Trigonal Cd3Hg4STe6 from first principles

The starting structure is that of HgTe (F-43m), with 3/7 of the Hg replaced by Cd and 1/7 of the Te replaced by S in one ordered arrangement.

How was it computed?
VASP relaxed the cell in r2SCAN, with PBE PAW potentials (S, Cd, Te, Hg), a 450 eV cutoff, Gaussian smearing of 0.02 eV. That geometry also served for the hybrid HSE06 (VASP). A copy was also relaxed with PBEsol (VASP) and the machine-learned potential PET-OMAD-S.

Computing times, on virtual CPUs of a shared AMD EPYC server
Method | k-points | One run
r2SCAN (VASP) | 6×6×6 | 6.3 min on 16 CPUs
PBEsol (VASP) | 6×6×6 | 2.9 min on 6 CPUs
mBEEF (VASP) | 6×6×6 | 5 min on 6 CPUs
HSE06 (VASP) | 3×3×3 | 12 min on 16 CPUs
PET-OMAD-S | n/a | under 1 s on 1 CPU
One run is the wall time to compute the 14-atom cell from scratch, at fixed geometry with those k-points, plus any analysis of its bands, orbitals and charges, which differs between methods.

Spin-orbit coupling is left out of the properties listed below, though the crystal holds Hg and Te. The formation energy's elemental references include the S8 molecule.

Where are the atoms?
The crystal is trigonal, R3m (No. 160, hexagonal axes), with a = 4.583 Å, c = 78.425 Å. Its sites are S 3a (0, 0, 0.1795); Cd 3a (0, 0, 0.7154), 3a (0, 0, 0.8535), 3a (0, 0, 0.2844); Te 3a (0, 0, 0.0362), 3a (0, 0, 0.7516), 3a (0, 0, 0.4671), 3a (0, 0, 0.8898), 3a (0, 0, 0.6053), 3a (0, 0, 0.3206); Hg 3a (0, 0, 0.0000), 3a (0, 0, 0.4310), 3a (0, 0, 0.1465), 3a (0, 0, 0.5691).

What is known of its stability?
At 0 K, PET-OMAD-S finds a vibration that is very soft or unstable.

What does the calculation predict?
Property | r2SCAN | HSE06 | PBEsol | PET-OMAD-S
Band gap (eV) | 0.00 | 0.42 | 0.00 | n/a
Formation energy (eV/atom) | −0.349 | n/a | −0.245 | −0.244
Volume per atom (Å³) | 33.97 | n/a | 33.05 | 33.02
Bulk modulus (GPa) | n/a | n/a | n/a | 42

It has no band gap in r2SCAN.